Relaxed structures: Zr2CrMn2Fe

In Zr2CrMn2Fe, every Zr atom was replaced by Sc, Ti, Hf or Ta. Each began in the structure of Zr2CrMn2Fe, and the atoms and the lattice relaxed within its symmetry.

Zr2CrMn2Fe (C2/m), spin-polarized, relaxed in r2SCAN (doubtful):
{"group": "C2/m", "cell": {"a": 8.684, "b": 5.253, "c": 5.036, "beta": 123.81}, "sites": [["Cr", "2a", 0, 0, 0], ["Fe", "2c", 0, 0, 0.5], ["Mn", "4e", 0.25, 0.25, 0], ["Zr", "4i", 0.1251, 0.5, 0.3764]]}

Zr2CrMn2Fe (C2/m), spin-polarized, relaxed in PBEsol (doubtful):
{"group": "C2/m", "cell": {"a": 8.231, "b": 5.003, "c": 4.871, "beta": 122.94}, "sites": [["Cr", "2a", 0, 0, 0], ["Fe", "2c", 0, 0, 0.5], ["Mn", "4e", 0.25, 0.25, 0], ["Zr", "4i", 0.1257, 0.5, 0.3739]]}

Sc2CrMn2Fe (C2/m), spin-polarized, relaxed in PBEsol (doubtful):
{"group": "C2/m", "cell": {"a": 8.202, "b": 4.868, "c": 4.855, "beta": 122.59}, "sites": [["Cr", "2a", 0, 0, 0], ["Fe", "2c", 0, 0, 0.5], ["Mn", "4e", 0.25, 0.25, 0], ["Sc", "4i", 0.1252, 0.5, 0.3745]]}

Ti2CrMn2Fe (C2/m), spin-polarized, relaxed in PBEsol:
{"group": "C2/m", "cell": {"a": 7.984, "b": 4.73, "c": 4.701, "beta": 123.27}, "sites": [["Cr", "2a", 0, 0, 0], ["Fe", "2c", 0, 0, 0.5], ["Mn", "4e", 0.25, 0.25, 0], ["Ti", "4i", 0.1248, 0.5, 0.3738]]}

Hf2CrMn2Fe (C2/m), spin-polarized, relaxed in PBEsol:
{"group": "C2/m", "cell": {"a": 8.224, "b": 4.947, "c": 4.854, "beta": 123.29}, "sites": [["Cr", "2a", 0, 0, 0], ["Fe", "2c", 0, 0, 0.5], ["Hf", "4i", 0.1257, 0.5, 0.3732], ["Mn", "4e", 0.25, 0.25, 0]]}

Ti2CrMn2Fe (C2/m), held on the lattice of Zr2CrMn2Fe, spin-polarized, relaxed in r2SCAN (doubtful):
{"group": "C2/m", "cell": {"a": 8.685, "b": 5.255, "c": 5.036, "beta": 123.82}, "sites": [["Cr", "2a", 0, 0, 0], ["Fe", "2c", 0, 0, 0.5], ["Mn", "4e", 0.25, 0.25, 0], ["Ti", "4i", 0.1268, 0.5, 0.3739]]}

Ti2CrMn2Fe (C2/m), held on the lattice of Zr2CrMn2Fe, spin-polarized, relaxed in PBEsol (doubtful):
{"group": "C2/m", "cell": {"a": 8.231, "b": 5.003, "c": 4.872, "beta": 122.94}, "sites": [["Cr", "2a", 0, 0, 0], ["Fe", "2c", 0, 0, 0.5], ["Mn", "4e", 0.25, 0.25, 0], ["Ti", "4i", 0.1263, 0.5, 0.3731]]}
